Crystal record: Pd3NiSi8 (Cmmm)

Pd3NiSi8 was derived from Co3NiSi8 (Cmmm; itself made from CoSi2 by substitution) by replacing Co by Pd.

Method
LDA: plane-wave DFT (VASP), gave the structure
SevenNet-l3i5: machine-learned potential, relaxed for itself

Computing times, on virtual CPUs of a shared server
Method | k-points | One run
LDA (VASP) | 5×5×8 | 4.2 min on 1 CPU
r2SCAN (VASP) | 5×5×8 | 5.1 min on 6 CPUs
SevenNet-l3i5 | n/a | under 1 s on 1 CPU
One run is the wall time to compute the 12-atom cell from scratch, at fixed geometry with those k-points, plus any analysis of its bands, orbitals and charges, which differs between methods.

The density of states is a broadened average over interpolated bands, and can be 20% or more from the value at the Fermi level itself. The properties listed below are for a state with no moment on Ni.

Structure
The crystal is orthorhombic (Cmmm). Its primitive cell in fractional coordinates:
a, b, c = 6.986, 6.986, 3.947 Å; α, β, γ = 90°, 90°, 111.22°
Si 0.6253 0.3747 0.5
Si 0.8838 0.1162 0.5
Si 0.1195 0.3604 0
Si 0.3604 0.1195 0
Si 0.6396 0.8805 0
Si 0.8805 0.6396 0
Si 0.1162 0.8838 0.5
Si 0.3747 0.6253 0.5
Pd 0.5 0 0.5
Pd 0 0.5 0.5
Pd 0.5 0.5 0
Ni 0 0 0

Stability
At 0 K, SevenNet-l3i5 finds no imaginary vibration in a supercell of 24 atoms.

Properties
Property | LDA | SevenNet-l3i5
Formation energy (eV/atom) | −0.318 | −0.266
Volume per atom (Å³) | 14.96 | 15.52
Bulk modulus (GPa) | n/a | 126
Density of states within 0.4 eV of E_F (states/eV per atom) | 0.32 | n/a

It has no band gap in LDA.